Crystal record: Eu3Ga2Al3 (P63/mmc)

The starting structure is that of Ba3Ga2Al3 (P63/mmc), with Ba replaced by Eu.

VASP relaxed the atoms and the lattice in PBE+U, with PBE PAW potentials (Al, Ga_d, Eu), a 520 eV cutoff, Gaussian smearing of 0.1 eV, U = 6 eV on Eu f and 6×6×2 k-points along the computed cell's own vectors. The spins are collinear and spin–orbit coupling is left out, so no moment has an orbital part. An atom's moment is the part within a sphere round it, so the atoms' moments needn't add up to the cell's. In a test, a search of spin orders like the one below ended with antiparallel spins for three in four known antiferromagnets, and with parallel ones for seven in eight ferromagnets.

Computing times, on virtual CPUs of a shared Intel Xeon server
Method | k-points | Work | Runs | Total CPU time
PBE+U (VASP) | 6×6×2 | 1 cell of 16 atoms, relaxed | 9 | 24 h
A total includes any relaxation, mostly from another method's geometry, and further runs for band edges, spin states, other properties or references, whose cells and meshes can differ.

The PBE+U formation energy is against the pure elements, each relaxed by the same method, and has no fitted corrections. In a test on known compounds, such values lay typically 0.05 eV per atom from measured enthalpies, and over 0.18 in one case of ten. It doesn't show whether the crystal is stable against other compounds.

The crystal is hexagonal (P63/mmc). Its 16-atom cell in fractional coordinates:
a, b, c = 5.685, 5.685, 14.154 Å; α, β, γ = 90°, 90°, 120°
Al 0.8381 0.6761 0.75
Al 0.6761 0.8381 0.25
Al 0.8381 0.1619 0.75
Al 0.1619 0.8381 0.25
Al 0.3239 0.1619 0.75
Al 0.1619 0.3239 0.25
Ga 0.6667 0.3333 0.8993
Ga 0.3333 0.6667 0.1007
Ga 0.3333 0.6667 0.3993
Ga 0.6667 0.3333 0.6007
Eu 0.3333 0.6667 0.8754
Eu 0.6667 0.3333 0.3754
Eu 0.6667 0.3333 0.1246
Eu 0 0 0
Eu 0.3333 0.6667 0.6246
Eu 0 0 0.5

Spin moments in μB, in the same order of atoms:
PBE+U: 0.00 0.00 0.00 0.00 0.00 0.00 −0.02 −0.02 0.02 0.02 6.73 −6.73 6.73 6.76 −6.73 −6.76

Property | Method and value
Net spin moment of the 16-atom cell | PBE+U gives 0.00 μB
Formation energy | PBE+U gives −0.406 eV/atom
Volume | PBE+U gives 24.76 Å³ per atom

In PBE+U the state given has antiparallel spins that cancel, and no gap or one of under 0.1 eV. Its spins started with sizes of 7 μB on Eu. The crystal was first relaxed from a start with parallel spins, and two other patterns of signs were then tried at that geometry. The lower lay 4 meV per atom of Eu below the first state, so it was relaxed in its turn and is the one given. The first had parallel spins, with a net moment of 42.41 μB for this cell. So small a difference leaves the true order open. The relaxation kept the symmetry of the atoms and their starting spins. Any distortions of under 0.02 Å were then averaged out.